Relaxed structures: TiSnS4

Sheets with different numbers of (100) layers were taken from layered TiSnS4, stacked as in the bulk. Indices refer to the conventional cell of the ordered crystal (P2/m). On the hexagonal axes of the simpler crystal in which Ti and Sn aren't told apart, (100) is of the type {0001}. Each sheet stands free in vacuum, and its atoms and in-plane lattice relaxed.

A sheet of TiSnS4 (P2/m), 4 layers, relaxed in PBE+D3(BJ):
24
Lattice="3.5214 0 0 0 6.2488 0 0 0 32.6175" pbc="T T F"
S 0 1.94 6.457
S 1.761 5.286 6.503
Sn 1.761 3.092 7.859
Ti 0 6.176 7.969
S 1.761 0.896 9.328
S 0 4.168 9.363
S 0 1.858 12.077
S 1.761 5.16 12.111
Sn 1.761 2.97 13.539
Ti 0 6.103 13.502
S 1.761 0.777 14.927
S 0 4.109 14.972
S 0 1.78 17.646
S 1.761 5.113 17.691
Sn 1.761 2.919 19.079
Ti 0 6.035 19.115
S 1.761 0.729 20.507
S 0 4.031 20.541
S 0 1.721 23.254
S 1.761 4.993 23.29
Ti 0 5.962 24.648
Sn 1.761 2.798 24.759
S 1.761 0.603 26.115
S 0 3.95 26.161
